Relaxed structures: SbAs3Te6

In SbAs3Te6, one Sb atom in 4 was replaced by Si, S or Pb. All runs used one cell of 40 atoms, in which the atoms and the lattice relaxed.

Si substituting for Sb in SbAs3Te6 (P21/m), 1 in 4, relaxed in r2SCAN+D3(BJ):
40
Lattice="0 -8.1003 0 11.8131 0 -0.0428 -3.562 4.0501 12.8822" pbc="T T T"
Te 10.183 -7.098 0.258
Te 10.183 -3.027 0.258
As 7.319 -7.086 0.714
As 7.319 -3.039 0.714
Te 4.604 -7.087 1.285
Te 4.604 -3.038 1.285
As 10.259 -5.063 2.054
As 10.276 -1.013 2.089
Te 7.731 -5.063 2.752
Te 7.753 -1.013 2.777
Te 1.975 -5.063 3.637
Te 2.015 -1.013 3.639
Te -1.247 -3.12 4.704
As 3.599 -3.056 4.713
As 3.599 1.031 4.713
Te -1.247 1.095 4.704
Si 0.277 -5.063 5.684
Te 5.68 -1.013 5.722
Te 5.727 -5.063 5.765
Sb 0.322 -1.013 5.992
Sb 8.018 -3.049 6.889
Sb 8.018 1.024 6.889
Te 2.49 -3.086 7.1
Te 2.49 1.061 7.1
As 4.45 -1.013 8.027
Te -2.085 -5.063 8.15
As 4.712 -5.063 8.195
Te -2.163 -1.013 8.211
Te 6.254 -3.02 9.186
Te 6.254 0.995 9.186
Te 0.512 -3.04 10.123
Te 0.512 1.015 10.123
As -2.033 -3.051 10.77
As -2.033 1.026 10.77
Te 3.614 -1.013 11.599
Te 3.616 3.038 11.597
As 0.902 -1.013 12.17
As 0.912 3.038 12.178
Te -1.99 -1.013 12.569
Te -1.981 3.038 12.585

Si substituting for Sb in SbAs3Te6 (P21/m), 1 in 4, relaxed in rVV10:
40
Lattice="0 -8.2918 0 12.0377 0 -0.0488 -3.6363 4.1459 12.895" pbc="T T T"
Te 10.401 -7.271 0.208
Te 10.401 -3.094 0.208
As 7.476 -7.253 0.702
As 7.476 -3.111 0.702
Te 4.703 -7.253 1.332
Te 4.703 -3.112 1.332
As 10.511 -5.182 2.038
As 10.523 -1.036 2.088
Te 7.921 -5.182 2.771
Te 7.937 -1.036 2.799
Te 2 -5.182 3.615
Te 2.057 -1.036 3.6
Te -1.266 -3.202 4.707
As 3.668 -3.134 4.691
Te -1.266 1.129 4.707
As 3.668 1.061 4.691
Si 0.297 -5.182 5.732
Te 5.847 -5.182 5.715
Te 5.807 -1.036 5.681
Sb 0.339 -1.036 6.014
Sb 8.157 -3.121 6.869
Sb 8.157 1.048 6.869
Te 2.526 -3.163 7.157
Te 2.526 1.09 7.157
As 4.548 -1.036 8.069
Te -2.117 -5.182 8.162
As 4.783 -5.182 8.221
Te -2.207 -1.036 8.222
Te 6.368 -3.091 9.235
Te 6.368 1.018 9.235
Te 0.46 -3.114 10.095
Te 0.46 1.041 10.095
As -2.143 -3.126 10.787
As -2.143 1.054 10.787
Te 3.662 -1.036 11.545
Te 3.662 3.109 11.543
As 0.892 -1.036 12.178
As 0.903 3.109 12.186
Te -2.061 -1.036 12.627
Te -2.052 3.109 12.645

S substituting for Sb in SbAs3Te6 (P21/m), 1 in 4, relaxed in r2SCAN+D3(BJ):
40
Lattice="0 -8.1241 0 12.0551 0 -0.1476 -3.7497 4.062 12.7214" pbc="T T T"
Te 10.374 -7.076 0.016
Te 10.374 -3.079 0.016
As 7.46 -7.062 0.615
As 7.46 -3.093 0.615
Te 4.796 -7.117 1.336
Te 4.796 -3.038 1.336
As 10.819 -1.016 1.674
As 10.483 -5.078 1.855
Te 7.968 -5.078 2.635
Te 8.604 -1.016 3.086
Te 1.861 -5.078 3.626
Te 2.008 -1.016 3.582
Te 10.573 -3.046 4.362
Te 10.573 1.015 4.362
As 3.641 -3.027 4.658
As 3.641 0.996 4.658
S 0.16 -5.078 5.363
Te 5.613 -1.016 5.499
Te 5.735 -5.078 5.567
Sb 0.198 -1.016 5.847
Sb 8.037 -3.071 6.757
Sb 8.037 1.04 6.757
Te 2.526 -3.062 7.037
Te 2.526 1.031 7.037
As 4.371 -1.016 7.841
Te -2.267 -5.078 7.999
As 4.714 -5.078 8.023
Te -2.354 -1.016 8.109
Te 6.276 -3.042 8.998
Te 6.276 1.01 8.998
Te 0.386 -3.044 10.031
Te 0.386 1.013 10.031
As -2.169 -3.069 10.663
As -2.169 1.038 10.663
Te 3.515 3.047 11.329
Te 3.506 -1.016 11.45
As 0.831 3.047 12.026
As 0.708 -1.016 12.087
Te -2.086 -1.016 12.465
Te -2.079 3.047 12.468

S substituting for Sb in SbAs3Te6 (P21/m), 1 in 4, relaxed in rVV10:
40
Lattice="0 -8.323 0 12.2388 0 -0.1393 -3.7977 4.1615 12.7526" pbc="T T T"
Te 10.558 -7.25 -0.014
Te 10.558 -3.154 -0.014
As 7.604 -7.231 0.615
As 7.604 -3.172 0.615
Te 4.875 -7.294 1.388
Te 4.875 -3.11 1.388
As 11.025 -1.04 1.685
As 10.699 -5.202 1.859
Te 8.122 -5.202 2.667
Te 8.726 -1.04 3.093
Te 1.887 -5.202 3.594
Te 2.039 -1.04 3.557
Te 10.756 -3.127 4.405
Te 10.756 1.046 4.405
As 3.701 -3.103 4.636
As 3.701 1.023 4.636
S 0.176 -5.202 5.423
Te 5.843 -5.202 5.539
Te 5.725 -1.04 5.463
Sb 0.236 -1.04 5.916
Sb 8.164 -3.151 6.76
Sb 8.164 1.07 6.76
Te 2.545 -3.138 7.095
Te 2.545 1.057 7.095
As 4.449 -1.04 7.885
Te -2.271 -5.202 8.022
As 4.776 -5.202 8.068
Te -2.379 -1.04 8.135
Te 6.369 -3.115 9.064
Te 6.369 1.034 9.064
Te 0.356 -3.12 10.027
Te 0.356 1.039 10.027
As -2.258 -3.145 10.695
As -2.258 1.065 10.695
Te 3.58 3.121 11.326
Te 3.57 -1.04 11.428
As 0.704 -1.04 12.127
As 0.836 3.121 12.059
Te -2.138 -1.04 12.541
Te -2.127 3.121 12.541

Pb substituting for Sb in SbAs3Te6 (P21/m), 1 in 4, relaxed in r2SCAN+D3(BJ):
40
Lattice="0 -8.1287 0 12.102 0 -0.0981 -3.7111 4.0643 12.7066" pbc="T T T"
Te 10.446 -7.137 0.151
Te 10.446 -3.024 0.151
As 7.534 -7.121 0.567
As 7.534 -3.04 0.567
Te 4.844 -7.11 1.212
Te 4.844 -3.05 1.212
As 10.54 -5.08 1.917
As 10.488 -1.016 2.015
Te 8.003 -5.08 2.616
Te 7.915 -1.016 2.587
Te 2.034 -5.08 3.627
Te 1.972 -1.016 3.616
Te 10.667 -3.044 4.513
Te 10.667 1.012 4.513
As 3.608 -3.084 4.618
As 3.608 1.051 4.618
Te 5.801 -5.08 5.548
Te 5.902 -1.016 5.594
Sb 0.096 -1.016 5.868
Pb 0.208 -5.08 6.244
Sb 8.088 -3.041 6.702
Sb 8.088 1.009 6.702
Te 2.691 -3.016 7.071
Te 2.691 0.984 7.071
As 4.701 -5.08 7.94
As 4.795 -1.016 7.991
Te 9.668 -5.08 8.097
Te -2.363 -1.016 8.087
Te 6.396 -3.056 9.032
Te 6.396 1.024 9.032
Te 0.383 -3.046 9.903
Te 0.383 1.014 9.903
As -2.122 -3.051 10.686
As -2.122 1.019 10.686
Te 3.601 -1.016 11.268
Te 3.598 3.048 11.284
As 0.914 -1.016 11.935
As 0.903 3.048 11.941
Te -1.959 -1.016 12.501
Te -1.969 3.048 12.489

Pb substituting for Sb in SbAs3Te6 (P21/m), 1 in 4, relaxed in rVV10:
40
Lattice="0 -8.3435 0 12.2439 0 -0.0452 -3.6987 4.1718 12.7672" pbc="T T T"
Te 10.617 -7.32 0.157
Te 10.617 -3.109 0.157
As 7.637 -7.31 0.617
As 7.637 -3.119 0.617
Te 4.887 -7.298 1.28
Te 4.887 -3.132 1.28
As 10.739 -5.215 1.972
As 10.678 -1.043 2.061
Te 8.15 -5.215 2.703
Te 8.055 -1.043 2.666
Te 2.107 -5.215 3.61
Te 2.056 -1.043 3.587
As 3.71 -3.165 4.629
Te 10.822 -3.121 4.564
Te 10.822 1.035 4.564
As 3.71 1.079 4.629
Te 5.922 -5.215 5.575
Te 6.011 -1.043 5.614
Sb 0.162 -1.043 5.898
Pb 0.252 -5.215 6.274
Sb 8.213 -3.116 6.77
Sb 8.213 1.03 6.77
Te 2.712 -3.09 7.146
Te 2.712 1.004 7.146
As 4.768 -5.215 8.041
As 4.842 -1.043 8.083
Te 9.811 -5.215 8.2
Te -2.353 -1.043 8.151
Te 6.472 -3.138 9.154
Te 6.472 1.052 9.154
Te 0.397 -3.126 9.947
Te 0.397 1.04 9.947
As -2.164 -3.13 10.758
As -2.164 1.044 10.758
Te 3.705 -1.043 11.328
Te 3.704 3.129 11.346
As 0.964 -1.043 12.008
As 0.949 3.129 12.02
Te -1.985 -1.043 12.613
Te -1.993 3.129 12.601
